Relaxed structures: HfZr2CN2

The Zr and Hf atoms of HfZr2CN2 were arranged in different patterns on the sites that they share. All patterns used one cell of 12 atoms with 6 of these sites, and the atoms and the lattice relaxed.

HfZr2CN2 (C2), relaxed in PBE (VASP):
{"group": "C2", "cell": {"a": 5.644, "b": 9.809, "c": 3.266, "beta": 125.34}, "sites": [["C", "2a", 0, 0.6698, 0], ["Hf", "2b", 0, 0.8311, 0.5], ["N", "2a", 0, 0.3329, 0], ["N", "2a", 0, 0.9971, 0], ["Zr", "2b", 0, 0.1667, 0.5], ["Zr", "2b", 0, 0.5025, 0.5]]}

HfZr2CN2 (C2), C2 order with 50% unlike pairs, relaxed in PBE (VASP):
{"group": "C2", "cell": {"a": 5.647, "b": 9.798, "c": 5.65, "beta": 109.3}, "sites": [["C", "4c", 0.2494, 0.9211, 0.2531], ["Hf", "2b", 0, 0.5837, 0.5], ["Hf", "2b", 0, 0.9197, 0.5], ["N", "4c", 0.2437, 0.7542, 0.7446], ["N", "4c", 0.2493, 0.5832, 0.2553], ["Zr", "2a", 0, 0.0841, 0], ["Zr", "2a", 0, 0.4196, 0], ["Zr", "2a", 0, 0.7554, 0], ["Zr", "2b", 0, 0.2553, 0.5]]}
